Relaxed structures: Pd5Sn

Films of Pd5Sn were cut with (010), (100) or (110) faces. Each has the bulk's composition, and bare surfaces. Indices refer to the conventional cell of the ordered crystal (C2/m). On the cubic axes of the simpler crystal in which Pd and Sn aren't told apart, (010) is of the type {100}, (100) is of the type {110} and (110) is of the type {311}. The in-plane lattice was held at the bulk's, and all atoms relaxed.

The (010) surface of Pd5Sn (C2/m), 8.0 Å film, relaxed in r2SCAN:
24
Lattice="5.5778 -0.0003 0 -2.5128 8.3198 0 0 0 19.0045" pbc="T T F"
Pd 1.375 1.441 6.507
Pd 4.167 1.361 6.54
Pd -1.256 4.16 6.538
Sn 1.532 4.16 6.523
Pd 1.69 6.878 6.507
Pd -1.102 6.959 6.54
Sn 2.789 0 8.435
Pd 0 0 8.476
Pd 0.067 2.772 8.507
Pd 2.865 2.8 8.521
Pd 0.2 5.52 8.521
Pd 2.998 5.547 8.507
Pd 1.457 1.36 10.483
Pd 4.255 1.387 10.498
Pd -1.256 4.16 10.528
Pd -1.19 6.932 10.498
Pd 1.608 6.96 10.483
Sn 1.532 4.16 10.569
Pd 0 0 12.467
Sn 2.789 0 12.482
Pd 2.947 2.718 12.497
Pd 0.154 2.799 12.465
Pd 2.911 5.521 12.465
Pd 0.118 5.601 12.497

The (010) surface of Pd5Sn (C2/m), 8.0 Å film, relaxed in PBEsol:
24
Lattice="5.5411 0.0001 0 -2.4957 8.2621 0 0 0 19.0045" pbc="T T F"
Pd 1.371 1.417 6.539
Sn 1.523 4.131 6.521
Pd 1.674 6.845 6.539
Pd 4.153 1.361 6.564
Pd -1.248 4.131 6.57
Pd -1.107 6.902 6.564
Pd 0 0 8.491
Sn 2.771 0 8.456
Pd 0.064 2.745 8.511
Pd 2.849 2.78 8.526
Pd 0.196 5.482 8.526
Pd 2.982 5.517 8.511
Pd 1.444 1.351 10.479
Pd 4.23 1.386 10.493
Pd -1.248 4.131 10.514
Sn 1.523 4.131 10.549
Pd -1.184 6.876 10.493
Pd 1.601 6.911 10.479
Pd 0 0 12.435
Pd 0.141 2.771 12.441
Pd 2.905 5.492 12.441
Sn 2.771 0 12.483
Pd 2.922 2.714 12.465
Pd 0.124 5.548 12.465

The (110) surface of Pd5Sn (C2/m), 10.8 Å film, relaxed in r2SCAN:
18
Lattice="5.5778 -0.0003 0 -1.2564 4.6239 0 0 0 22.6139" pbc="T T F"
Pd 4.208 0.262 6.597
Pd 1.417 0.372 6.568
Sn 1.572 2.847 7.628
Pd 4.39 2.802 7.65
Pd 0.087 0.705 8.917
Pd 2.882 0.757 8.929
Pd 0.202 3.213 10.088
Pd 2.989 3.246 10.091
Sn 1.533 1.108 11.307
Pd 4.322 1.107 11.307
Pd 1.607 3.626 12.526
Pd 4.397 3.593 12.523
Pd 0.183 1.458 13.684
Pd 2.979 1.51 13.697
Sn 0.237 3.992 14.985
Pd 2.996 4.037 14.964
Pd 1.648 1.843 16.046
Pd 4.435 1.952 16.017

The (110) surface of Pd5Sn (C2/m), 10.8 Å film, relaxed in PBEsol:
18
Lattice="5.5411 0.0001 0 -1.2479 4.5904 0 0 0 22.6139" pbc="T T F"
Pd 1.407 0.348 6.609
Pd 4.186 0.279 6.634
Sn 1.56 2.818 7.64
Pd 4.343 2.783 7.69
Pd 0.079 0.696 8.93
Pd 2.864 0.747 8.95
Pd 0.198 3.189 10.094
Pd 2.971 3.226 10.107
Sn 1.523 1.1 11.307
Pd 4.293 1.1 11.307
Pd 1.6 3.6 12.52
Pd 4.367 3.564 12.507
Pd 0.181 1.452 13.664
Pd 2.967 1.503 13.683
Pd 2.995 4.007 14.924
Sn 0.238 3.972 14.974
Pd 1.638 1.852 16.005
Pd 4.4 1.92 15.98
